Orthorhombic CaCu4SbAs from first principles

This crystal was built from CaCu4P2 (P42/mnm) by replacing P by Sb, then replacing 50% of the Sb by As in an ordered pattern.

Method
Structure relaxed by r2SCAN in the program VASP. Also run on that structure: the hybrid HSE06 (VASP). Relaxed separately: PBEsol (GPAW).

Computing times, on virtual CPUs of a shared Intel Xeon server
Method | k-points | One run
r2SCAN (VASP) | 5×5×8 | not given
r2SCAN (GPAW) | 5×5×8 | 5.7 min on 8 CPUs
PBEsol (GPAW) | 5×5×8 | 2.7 min on 8 CPUs
MS0 (VASP) | 5×5×8 | not given
HSE06 (VASP) | 6×6×8 | not given
One run is the wall time to compute the 14-atom cell from scratch, at fixed geometry with those k-points, plus any analysis of its bands, orbitals and charges, which differs between methods. HSE06 (VASP) takes its exact exchange from every second k-point along each axis.

HSE06 tends to make a metal's bands too wide and its moments too large, so a GGA is often nearer to measurement. The density of states is a broadened average over interpolated bands, and can be 20% or more from the value at the Fermi level itself.

Structure
The crystal is orthorhombic (Cmmm). Its primitive cell in POSCAR format:
CaCu4SbAs
1.0
7.6474 -0.1185 0
-0.1185 7.6474 0
0 0 4.0313
As Sb Ca Cu
2 2 2 8
Direct
0.2807 0.2807 0
0.7193 0.7193 0
0.2187 0.7813 0.5
0.7813 0.2187 0.5
0 0 0
0.5 0.5 0.5
0.1557 0.5712 0
0.8443 0.4288 0
0.9013 0.6422 0.5
0.0987 0.3578 0.5
0.6422 0.9013 0.5
0.3578 0.0987 0.5
0.4288 0.8443 0
0.5712 0.1557 0

Properties
Property | Method and value
Formation energy (eV/atom) | r2SCAN gives −0.335, PBEsol gives −0.299
Volume per atom (Å³) | r2SCAN gives 16.84, PBEsol gives 16.45
Density of states within 0.4 eV of E_F (states/eV per atom) | r2SCAN gives 0.22, HSE06 gives 0.14, PBEsol gives 0.25

It has no band gap in r2SCAN. It has none in HSE06 either.

Stability
At 0 K, the machine-learned potential PET-OMat-S finds no imaginary vibration in a supercell of 28 atoms. Its r2SCAN energy of mixing from CaCu4Sb2 and CaCu4As2 in the P42/mnm structure is +13 meV/atom.